Monoclinic LiScCl4 from first principles

This crystal was derived from LiYI4 (P2/m) by replacing Y by Sc, then replacing I by Cl.

Method
VASP relaxed the cell in HSE06+D3, with PBE PAW potentials (Li_sv, Cl, Sc_sv), a 520 eV cutoff, Gaussian smearing of 0.02 eV, 25% exact exchange screened at 0.2 1/Å, and energies, forces and stresses corrected to twice the k-points along each axis by r2SCAN's change. A copy was also relaxed with r2SCAN+D3(BJ) (our DFT code) and the machine-learned potential PET-OMAD-S+D3(BJ).

Computing times, on virtual CPUs of a shared AMD EPYC server
Method | k-points | One run
HSE06+D3 (VASP) | 3×4×3 | not given
r2SCAN+D3(BJ) (our DFT code) | 4×7×4 | 24 s on 1 CPU
r2SCAN (VASP) | 4×7×4 | not given
TASK (GPAW) | 4×7×4 | not given
HSE06+BSE (VASP) | 5×9×5 | not given
PET-OMAD-S+D3(BJ) | n/a | under 1 s on 1 CPU
One run is the wall time to compute the 6-atom cell from scratch, at fixed geometry with those k-points, plus any analysis of its bands, orbitals and charges, which differs between methods. Semilocal runs correct the energies, forces and stresses of HSE06+D3 (VASP) for a coarse k-mesh, and a single run's time leaves them out. The time of a method with +BSE in its name includes its semilocal bands and screening, but not the run whose gap it borrows.

HSE06+D3 (VASP): In tests on layered crystals, this functional mostly had a layer's own lattice within 1%, but put the layers 2 to 3% too far apart. The HSE06+D3 k-mesh is coarse, which can put its gap about 0.05 eV off.

Structure
The crystal is monoclinic (P2/m). Its primitive cell in JSON:
{"lattice_angstrom": [[-1.9852, 0.0, 5.9705], [0.0, -3.6912, 0.0], [6.387, 0.0, -0.0194]], "species": ["Li", "Sc", "Cl", "Cl", "Cl", "Cl"], "fractional": [[0.0, 0.0, 0.0], [0.0, 0.5, 0.5], [0.7605, 0.0, 0.2733], [0.2395, 0.0, 0.7267], [0.2174, 0.5, 0.2456], [0.7826, 0.5, 0.7544]]}

Properties
Property | Method and value
Band gap (eV) | HSE06+D3 gives 4.57, r2SCAN+D3(BJ) gives 3.37
Formation energy (eV/atom) | r2SCAN+D3(BJ) gives −2.364, PET-OMAD-S+D3(BJ) gives −2.147
Volume per atom (Å³) | HSE06+D3 gives 23.44, r2SCAN+D3(BJ) gives 22.49, PET-OMAD-S+D3(BJ) gives 20.99
Bulk modulus (GPa) | PET-OMAD-S+D3(BJ) gives 22

In HSE06+D3 the valence edge is mainly Cl p; the conduction edge is mainly Sc d. Excitons were added by the Bethe-Salpeter equation (HSE06+BSE, in VASP), on r2SCAN bands moved rigidly to the gap of HSE06+D3. In tests, such excitons' binding energies lay 10 to 90% above those of published calculations. The ions are held still. In a polar crystal their screening weakens the real binding, at times severalfold if it is well under 1 eV. The equation's k-mesh and limited bands can put its refractive index 5% off, or 10% near the absorption edge. HSE06's gap is often 1 to 3 eV too narrow in a wide-gap crystal, and about 1 eV in a thin film, which puts the excitons too low by as much, and an index up to 15% too high. In HSE06+BSE, the lowest direct exciton's binding energy is 1.41 eV, the lowest bright exciton's energy is 3.63 eV and the mean refractive index at 589 nm is 1.92. The binding energy counts from the smallest direct gap, and that exciton is dark or weak.

Stability
At 0 K, HSE06+D3 finds no imaginary vibration at the zone centre.